Relaxed structures: TiSn2S4Se2

Biaxial strain was applied to TiSn2S4Se2 in the (0001) plane. Positive strain is tensile. Indices refer to the conventional cell of the ordered crystal (P-3m1). The atoms and the rest of the lattice relaxed, so that the only stress is the imposed one.

TiSn2S4Se2 (P-3m1), -1.6% biaxial strain in the (0001) plane, relaxed in PBE+D3(BJ) (VASP):
{"group": "P-3m1", "cell": {"a": 3.579, "c": 17.6}, "sites": [["S", "2d", "1/3", "2/3", 0.076], ["S", "2d", "1/3", "2/3", 0.7666], ["Se", "2d", "1/3", "2/3", 0.4147], ["Sn", "2c", 0, 0, 0.3193], ["Ti", "1a", 0, 0, 0]]}

TiSn2S4Se2 (P-3m1), -0.8% biaxial strain in the (0001) plane, relaxed in PBE+D3(BJ) (VASP):
{"group": "P-3m1", "cell": {"a": 3.608, "c": 17.507}, "sites": [["S", "2d", "1/3", "2/3", 0.0756], ["S", "2d", "1/3", "2/3", 0.7666], ["Se", "2d", "1/3", "2/3", 0.4145], ["Sn", "2c", 0, 0, 0.3193], ["Ti", "1a", 0, 0, 0]]}

TiSn2S4Se2 (P-3m1), +0.8% biaxial strain in the (0001) plane, relaxed in PBE+D3(BJ) (VASP):
{"group": "P-3m1", "cell": {"a": 3.667, "c": 17.304}, "sites": [["S", "2d", "1/3", "2/3", 0.0749], ["S", "2d", "1/3", "2/3", 0.7666], ["Se", "2d", "1/3", "2/3", 0.4143], ["Sn", "2c", 0, 0, 0.3191], ["Ti", "1a", 0, 0, 0]]}

TiSn2S4Se2 (P-3m1), +1.6% biaxial strain in the (0001) plane, relaxed in PBE+D3(BJ) (VASP):
{"group": "P-3m1", "cell": {"a": 3.696, "c": 17.194}, "sites": [["S", "2d", "1/3", "2/3", 0.0745], ["S", "2d", "1/3", "2/3", 0.7666], ["Se", "2d", "1/3", "2/3", 0.4143], ["Sn", "2c", 0, 0, 0.3191], ["Ti", "1a", 0, 0, 0]]}

TiSn2S4Se2 (P-3m1), +1.6% biaxial strain in the (0001) plane, other dimensions held, relaxed in PBE+D3(BJ) (VASP):
{"group": "P-3m1", "cell": {"a": 3.696, "c": 17.408}, "sites": [["S", "2d", "1/3", "2/3", 0.0737], ["S", "2d", "1/3", "2/3", 0.7658], ["Se", "2d", "1/3", "2/3", 0.4132], ["Sn", "2c", 0, 0, 0.319], ["Ti", "1a", 0, 0, 0]]}
